Relaxed structures: InAlO3

In InAlO3, a fraction x of the In atoms was replaced by Ga. Every composition used one cell of 10 atoms with 2 of these sites, and the atoms and the lattice relaxed.

GaAlO3 (R3c), relaxed in PBE (VASP):
{"group": "R3c", "cell": {"a": 4.937, "c": 13.34}, "sites": [["Al", "6a", 0, 0, 0.1495], ["Ga", "6a", 0, 0, 0.359], ["O", "18b", 0.0194, 0.3727, 0.9138]]}
